Relaxed structures: GaAl2N2As

In GaAl2N2As, every Ga atom was replaced by B or In. Each began in the structure of GaAl2N2As, and the atoms and the lattice relaxed within its symmetry.

GaAl2N2As (P3m1), relaxed in vdW-DF2 (VASP):
{"group": "P3m1", "cell": {"a": 3.443, "c": 17.627}, "sites": [["Al", "1a", 0, 0, 0.8229], ["Al", "1c", "2/3", "1/3", 0.3219], ["Al", "1c", "2/3", "1/3", 0.6851], ["Al", "1c", "2/3", "1/3", 0.9601], ["As", "1c", "2/3", "1/3", 0.105], ["As", "1c", "2/3", "1/3", 0.4677], ["Ga", "1a", 0, 0, 0.1776], ["Ga", "1a", 0, 0, 0.5402], ["N", "1a", 0, 0, 0.2949], ["N", "1a", 0, 0, 0.6574], ["N", "1a", 0, 0, 0.9326], ["N", "1c", "2/3", "1/3", 0.7947]]}

BAl2N2As (P3m1), relaxed in vdW-DF2 (VASP):
{"group": "P3m1", "cell": {"a": 3.257, "c": 16.143}, "sites": [["Al", "1a", 0, 0, 0.8215], ["Al", "1c", "2/3", "1/3", 0.3213], ["Al", "1c", "2/3", "1/3", 0.666], ["Al", "1c", "2/3", "1/3", 0.9767], ["As", "1c", "2/3", "1/3", 0.1333], ["As", "1c", "2/3", "1/3", 0.4779], ["B", "1a", 0, 0, 0.1864], ["B", "1a", 0, 0, 0.531], ["N", "1a", 0, 0, 0.2868], ["N", "1a", 0, 0, 0.6315], ["N", "1a", 0, 0, 0.9414], ["N", "1c", "2/3", "1/3", 0.7861]]}

InAl2N2As (P3m1), unstable to distortion according to a learned potential, relaxed in r2SCAN (VASP):
{"group": "P3m1", "cell": {"a": 3.069, "c": 22.388}, "sites": [["Al", "1a", 0, 0, 0.8241], ["Al", "1c", "2/3", "1/3", 0.3242], ["Al", "1c", "2/3", "1/3", 0.7125], ["Al", "1c", "2/3", "1/3", 0.9361], ["As", "1c", "2/3", "1/3", 0.0492], ["As", "1c", "2/3", "1/3", 0.4379], ["In", "1a", 0, 0, 0.1975], ["In", "1a", 0, 0, 0.5863], ["N", "1a", 0, 0, 0.2989], ["N", "1a", 0, 0, 0.6867], ["N", "1a", 0, 0, 0.9091], ["N", "1c", "2/3", "1/3", 0.7976]]}

InAl2N2As (P3m1), unstable to distortion according to a learned potential, relaxed in PBEsol (VASP):
{"group": "P3m1", "cell": {"a": 3.072, "c": 21.902}, "sites": [["Al", "1a", 0, 0, 0.8239], ["Al", "1c", "2/3", "1/3", 0.3246], ["Al", "1c", "2/3", "1/3", 0.7096], ["Al", "1c", "2/3", "1/3", 0.9388], ["As", "1c", "2/3", "1/3", 0.0551], ["As", "1c", "2/3", "1/3", 0.4421], ["In", "1a", 0, 0, 0.1952], ["In", "1a", 0, 0, 0.5805], ["N", "1a", 0, 0, 0.2991], ["N", "1a", 0, 0, 0.6832], ["N", "1a", 0, 0, 0.9111], ["N", "1c", "2/3", "1/3", 0.7968]]}

InAl2N2As (P3m1), unstable to distortion according to a learned potential, relaxed in vdW-DF2 (VASP):
{"group": "P3m1", "cell": {"a": 3.164, "c": 23.615}, "sites": [["Al", "1a", 0, 0, 0.8235], ["Al", "1c", "2/3", "1/3", 0.3227], ["Al", "1c", "2/3", "1/3", 0.7165], ["Al", "1c", "2/3", "1/3", 0.931], ["As", "1c", "2/3", "1/3", 0.0413], ["As", "1c", "2/3", "1/3", 0.4346], ["In", "1a", 0, 0, 0.1982], ["In", "1a", 0, 0, 0.5929], ["N", "1a", 0, 0, 0.301], ["N", "1a", 0, 0, 0.6931], ["N", "1a", 0, 0, 0.9061], ["N", "1c", "2/3", "1/3", 0.7992]]}

InAl2N2As (P3m1), held on the lattice of GaAl2N2As, relaxed in r2SCAN (VASP):
{"group": "P3m1", "cell": {"a": 3.372, "c": 16.943}, "sites": [["Al", "1a", 0, 0, 0.8191], ["Al", "1c", "2/3", "1/3", 0.313], ["Al", "1c", "2/3", "1/3", 0.7049], ["Al", "1c", "2/3", "1/3", 0.9308], ["As", "1c", "2/3", "1/3", 0.0764], ["As", "1c", "2/3", "1/3", 0.4504], ["In", "1a", 0, 0, 0.1669], ["In", "1a", 0, 0, 0.561], ["N", "1a", 0, 0, 0.2909], ["N", "1a", 0, 0, 0.701], ["N", "1a", 0, 0, 0.9306], ["N", "1c", "2/3", "1/3", 0.8152]]}

InAl2N2As (P3m1), held on the lattice of GaAl2N2As, relaxed in PBEsol (VASP):
{"group": "P3m1", "cell": {"a": 3.361, "c": 17.032}, "sites": [["Al", "1a", 0, 0, 0.8191], ["Al", "1c", "2/3", "1/3", 0.3124], ["Al", "1c", "2/3", "1/3", 0.7043], ["Al", "1c", "2/3", "1/3", 0.9309], ["As", "1c", "2/3", "1/3", 0.076], ["As", "1c", "2/3", "1/3", 0.4499], ["In", "1a", 0, 0, 0.1679], ["In", "1a", 0, 0, 0.5609], ["N", "1a", 0, 0, 0.2913], ["N", "1a", 0, 0, 0.7011], ["N", "1a", 0, 0, 0.9311], ["N", "1c", "2/3", "1/3", 0.8152]]}

InAl2N2As (P3m1), held on the lattice of GaAl2N2As, relaxed in vdW-DF2 (VASP):
{"group": "P3m1", "cell": {"a": 3.443, "c": 17.627}, "sites": [["Al", "1a", 0, 0, 0.8215], ["Al", "1c", "2/3", "1/3", 0.3103], ["Al", "1c", "2/3", "1/3", 0.7112], ["Al", "1c", "2/3", "1/3", 0.9308], ["As", "1c", "2/3", "1/3", 0.0745], ["As", "1c", "2/3", "1/3", 0.4443], ["In", "1a", 0, 0, 0.165], ["In", "1a", 0, 0, 0.5602], ["N", "1a", 0, 0, 0.287], ["N", "1a", 0, 0, 0.7066], ["N", "1a", 0, 0, 0.9303], ["N", "1c", "2/3", "1/3", 0.8184]]}
